Relaxed structures: K2Li4UO6

In K2Li4UO6, every K atom was replaced by Na, Rb or Cs. Each began in the structure of K2Li4UO6, and the atoms and the lattice relaxed within its symmetry.

K2Li4UO6 (P-3m1), unstable to distortion according to a learned potential, relaxed in HSE06 (our DFT code):
{"group": "P-3m1", "cell": {"a": 6.038, "c": 5.608}, "sites": [["K", "2d", "1/3", "2/3", 0.5325], ["Li", "1b", 0, 0, 0.5], ["Li", "3e", 0, 0.5, 0], ["O", "6i", 0.1634, 0.3268, 0.2041], ["U", "1a", 0, 0, 0]]}

K2Li4UO6 (P-3m1), unstable to distortion according to a learned potential, relaxed in PBEsol (our DFT code):
{"group": "P-3m1", "cell": {"a": 6.023, "c": 5.578}, "sites": [["K", "2d", "1/3", "2/3", 0.5341], ["Li", "1b", 0, 0, 0.5], ["Li", "3e", 0, 0.5, 0], ["O", "6i", 0.1647, 0.3294, 0.2067], ["U", "1a", 0, 0, 0]]}

K2Li4UO6 (P-3m1), unstable to distortion according to a learned potential, relaxed in r2SCAN (our DFT code):
{"group": "P-3m1", "cell": {"a": 6.038, "c": 5.587}, "sites": [["K", "2d", "1/3", "2/3", 0.5386], ["Li", "1b", 0, 0, 0.5], ["Li", "3e", 0, 0.5, 0], ["O", "6i", 0.1647, 0.3295, 0.2064], ["U", "1a", 0, 0, 0]]}

K2Li4UO6 (P-3m1), unstable to distortion according to a learned potential, relaxed in PBEsol+U+D3(BJ) (our DFT code):
{"group": "P-3m1", "cell": {"a": 5.937, "c": 5.476}, "sites": [["K", "2d", "1/3", "2/3", 0.5471], ["Li", "1b", 0, 0, 0.5], ["Li", "3e", 0, 0.5, 0], ["O", "6i", 0.1663, 0.3327, 0.2113], ["U", "1a", 0, 0, 0]]}

K2Li4UO6 (P-3m1), unstable to distortion according to a learned potential, relaxed in GAM (VASP):
{"group": "P-3m1", "cell": {"a": 6.146, "c": 5.713}, "sites": [["K", "2d", "1/3", "2/3", 0.5249], ["Li", "1b", 0, 0, 0.5], ["Li", "3e", 0, 0.5, 0], ["O", "6i", 0.163, 0.326, 0.2027], ["U", "1a", 0, 0, 0]]}

K2Li4UO6 (P-3m1), unstable to distortion according to a learned potential, relaxed in r2SCAN+D3(BJ)-ATM (our DFT code):
{"group": "P-3m1", "cell": {"a": 6.005, "c": 5.544}, "sites": [["K", "2d", "1/3", "2/3", 0.5437], ["Li", "1b", 0, 0, 0.5], ["Li", "3e", 0, 0.5, 0], ["O", "6i", 0.1653, 0.3306, 0.2079], ["U", "1a", 0, 0, 0]]}

Na2Li4UO6 (P-3m1), unstable to distortion according to a learned potential, relaxed in PBEsol (our DFT code):
{"group": "P-3m1", "cell": {"a": 5.989, "c": 5.496}, "sites": [["Li", "1b", 0, 0, 0.5], ["Li", "3e", 0, 0.5, 0], ["Na", "2d", "1/3", "2/3", 0.4616], ["O", "6i", 0.1654, 0.3307, 0.2099], ["U", "1a", 0, 0, 0]]}

Na2Li4UO6 (P-3m1), unstable to distortion according to a learned potential, relaxed in r2SCAN (our DFT code):
{"group": "P-3m1", "cell": {"a": 6.003, "c": 5.499}, "sites": [["Li", "1b", 0, 0, 0.5], ["Li", "3e", 0, 0.5, 0], ["Na", "2d", "1/3", "2/3", 0.4604], ["O", "6i", 0.1655, 0.3309, 0.2099], ["U", "1a", 0, 0, 0]]}

Na2Li4UO6 (P-3m1), unstable to distortion according to a learned potential, relaxed in PBEsol+U+D3(BJ) (our DFT code):
{"group": "P-3m1", "cell": {"a": 5.904, "c": 5.381}, "sites": [["Li", "1b", 0, 0, 0.5], ["Li", "3e", 0, 0.5, 0], ["Na", "2d", "1/3", "2/3", 0.4791], ["O", "6i", 0.1669, 0.3338, 0.2156], ["U", "1a", 0, 0, 0]]}

Na2Li4UO6 (P-3m1), unstable to distortion according to a learned potential, relaxed in GAM (VASP):
{"group": "P-3m1", "cell": {"a": 6.096, "c": 5.617}, "sites": [["Li", "1b", 0, 0, 0.5], ["Li", "3e", 0, 0.5, 0], ["Na", "2d", "1/3", "2/3", 0.4512], ["O", "6i", 0.164, 0.328, 0.2063], ["U", "1a", 0, 0, 0]]}

Na2Li4UO6 (P-3m1), unstable to distortion according to a learned potential, relaxed in r2SCAN+D3(BJ)-ATM (our DFT code):
{"group": "P-3m1", "cell": {"a": 5.969, "c": 5.447}, "sites": [["Li", "1b", 0, 0, 0.5], ["Li", "3e", 0, 0.5, 0], ["Na", "2d", "1/3", "2/3", 0.4678], ["O", "6i", 0.166, 0.332, 0.2121], ["U", "1a", 0, 0, 0]]}

Rb2Li4UO6 (P-3m1), unstable to distortion according to a learned potential, relaxed in HSE06 (our DFT code):
{"group": "P-3m1", "cell": {"a": 6.086, "c": 5.686}, "sites": [["Li", "1b", 0, 0, 0.5], ["Li", "3e", 0, 0.5, 0], ["O", "6i", 0.1626, 0.3251, 0.2008], ["Rb", "2d", "1/3", "2/3", 0.5531], ["U", "1a", 0, 0, 0]]}

Rb2Li4UO6 (P-3m1), unstable to distortion according to a learned potential, relaxed in PBEsol (our DFT code):
{"group": "P-3m1", "cell": {"a": 6.064, "c": 5.648}, "sites": [["Li", "1b", 0, 0, 0.5], ["Li", "3e", 0, 0.5, 0], ["O", "6i", 0.1639, 0.3279, 0.2036], ["Rb", "2d", "1/3", "2/3", 0.5551], ["U", "1a", 0, 0, 0]]}

Rb2Li4UO6 (P-3m1), unstable to distortion according to a learned potential, relaxed in r2SCAN (our DFT code):
{"group": "P-3m1", "cell": {"a": 6.088, "c": 5.67}, "sites": [["Li", "1b", 0, 0, 0.5], ["Li", "3e", 0, 0.5, 0], ["O", "6i", 0.1639, 0.3278, 0.2027], ["Rb", "2d", "1/3", "2/3", 0.559], ["U", "1a", 0, 0, 0]]}

Rb2Li4UO6 (P-3m1), unstable to distortion according to a learned potential, relaxed in PBEsol+U+D3(BJ) (our DFT code):
{"group": "P-3m1", "cell": {"a": 5.981, "c": 5.549}, "sites": [["Li", "1b", 0, 0, 0.5], ["Li", "3e", 0, 0.5, 0], ["O", "6i", 0.1656, 0.3311, 0.2079], ["Rb", "2d", "1/3", "2/3", 0.5659], ["U", "1a", 0, 0, 0]]}

Rb2Li4UO6 (P-3m1), unstable to distortion according to a learned potential, relaxed in GAM (VASP):
{"group": "P-3m1", "cell": {"a": 6.196, "c": 5.791}, "sites": [["Li", "1b", 0, 0, 0.5], ["Li", "3e", 0, 0.5, 0], ["O", "6i", 0.1621, 0.3242, 0.1995], ["Rb", "2d", "1/3", "2/3", 0.5461], ["U", "1a", 0, 0, 0]]}

Rb2Li4UO6 (P-3m1), unstable to distortion according to a learned potential, relaxed in r2SCAN+D3(BJ)-ATM (our DFT code):
{"group": "P-3m1", "cell": {"a": 6.057, "c": 5.631}, "sites": [["Li", "1b", 0, 0, 0.5], ["Li", "3e", 0, 0.5, 0], ["O", "6i", 0.1644, 0.3288, 0.204], ["Rb", "2d", "1/3", "2/3", 0.5628], ["U", "1a", 0, 0, 0]]}

Cs2Li4UO6 (P-3m1), unstable to distortion according to a learned potential, relaxed in HSE06 (our DFT code):
{"group": "P-3m1", "cell": {"a": 6.175, "c": 5.8}, "sites": [["Cs", "2d", "1/3", "2/3", 0.5682], ["Li", "1b", 0, 0, 0.5], ["Li", "3e", 0, 0.5, 0], ["O", "6i", 0.161, 0.3219, 0.1962], ["U", "1a", 0, 0, 0]]}

Cs2Li4UO6 (P-3m1), unstable to distortion according to a learned potential, relaxed in PBEsol (our DFT code):
{"group": "P-3m1", "cell": {"a": 6.141, "c": 5.756}, "sites": [["Cs", "2d", "1/3", "2/3", 0.5696], ["Li", "1b", 0, 0, 0.5], ["Li", "3e", 0, 0.5, 0], ["O", "6i", 0.1625, 0.325, 0.1992], ["U", "1a", 0, 0, 0]]}

Cs2Li4UO6 (P-3m1), unstable to distortion according to a learned potential, relaxed in r2SCAN (our DFT code):
{"group": "P-3m1", "cell": {"a": 6.183, "c": 5.797}, "sites": [["Cs", "2d", "1/3", "2/3", 0.5731], ["Li", "1b", 0, 0, 0.5], ["Li", "3e", 0, 0.5, 0], ["O", "6i", 0.1622, 0.3244, 0.1974], ["U", "1a", 0, 0, 0]]}

Cs2Li4UO6 (P-3m1), unstable to distortion according to a learned potential, relaxed in PBEsol+U+D3(BJ) (our DFT code):
{"group": "P-3m1", "cell": {"a": 6.064, "c": 5.665}, "sites": [["Cs", "2d", "1/3", "2/3", 0.5777], ["Li", "1b", 0, 0, 0.5], ["Li", "3e", 0, 0.5, 0], ["O", "6i", 0.164, 0.328, 0.2029], ["U", "1a", 0, 0, 0]]}

Cs2Li4UO6 (P-3m1), unstable to distortion according to a learned potential, relaxed in GAM (VASP):
{"group": "P-3m1", "cell": {"a": 6.305, "c": 5.933}, "sites": [["Cs", "2d", "1/3", "2/3", 0.561], ["Li", "1b", 0, 0, 0.5], ["Li", "3e", 0, 0.5, 0], ["O", "6i", 0.1603, 0.3206, 0.194], ["U", "1a", 0, 0, 0]]}

Cs2Li4UO6 (P-3m1), unstable to distortion according to a learned potential, relaxed in r2SCAN+D3(BJ)-ATM (our DFT code):
{"group": "P-3m1", "cell": {"a": 6.154, "c": 5.764}, "sites": [["Cs", "2d", "1/3", "2/3", 0.576], ["Li", "1b", 0, 0, 0.5], ["Li", "3e", 0, 0.5, 0], ["O", "6i", 0.1627, 0.3254, 0.1984], ["U", "1a", 0, 0, 0]]}
